In2AlP2N (Cm)

In2AlP2N was modelled from In2AlP2As (Cm; itself made from InP by substitution) by replacing As by N.

We optimised the atoms and lattice with plane-wave r2SCAN in our DFT code, keeping the symmetry. We then ran the hybrid HSE06 (VASP) on the result.

Computing times, on virtual CPUs of a shared AMD EPYC server
Method | k-points | One run
r2SCAN (our DFT code) | 7×7×5 | 46 s on 1 CPU
mBJ (VASP) | 7×7×5 | not given
PBE0 (VASP) | 4×4×3 | not given
HSE06 (VASP) | 4×4×3 | not given
One run is the wall time to compute the 6-atom cell from scratch, at fixed geometry with those k-points, plus any analysis of its bands, orbitals and charges, which differs between methods. Semilocal runs correct the energies, forces and stresses of HSE06 (VASP) for a coarse k-mesh, and a single run's time leaves them out.

The formation energy's elemental references include orthorhombic P. For the thermal conductivity, force constants were fitted to randomly displaced supercells, with k-meshes of their own, for the phonons' Boltzmann equation with three-phonon, four-phonon and isotope scattering. The crystal is perfect, ordered and at its 0 K volume, and conduction and scattering by electrons are left out. With r2SCAN or PBEsol, half of about 90 measured crystals came within a fifth and nine in ten within a factor of 2, not counting the softest and most anharmonic, for which no value is given. A random alloy can conduct several times less than an ordered one, and tens of times less if its masses differ widely. A learned potential lacks long-range dipole forces, and is typically 10 to 25% from DFT. The HSE06 k-mesh is coarse, which can put its gap about 0.05 eV off.

{"space_group": "Cm (No. 8)", "abc_angstrom": [12.614, 3.86, 5.407], "angles": [90, 114.29, 90], "sites": [["Al", "2a", 0.6893, 0, 0.659], ["P", "2a", 0.5068, 0, 0.2748], ["P", "2a", 0.1716, 0, 0.8927], ["N", "2a", 0.822, 0, 0.5881], ["In", "2a", 0.9827, 0, 0.9587], ["In", "2a", 0.3275, 0, 0.3766]]}

Property | r2SCAN | HSE06
Band gap (eV) | 0.48 | 0.89
Formation energy (eV/atom) | −0.431 | n/a
Volume per atom (Å³) | 20.00 | n/a
Mean lattice thermal conductivity at 300 K (W/(m K)) | 24.7 | n/a

In r2SCAN the gap is nearly direct; the valence edge is mainly P p. PBE0 typically makes a semiconductor's gap 0.5 eV too wide. The hybrid PBE0 in the program VASP disagrees on the band gap, giving 1.55 eV. PBEsol in our DFT code disagrees on the band gap, giving 0.09 eV.

At 0 K, r2SCAN finds no imaginary vibration at the zone centre.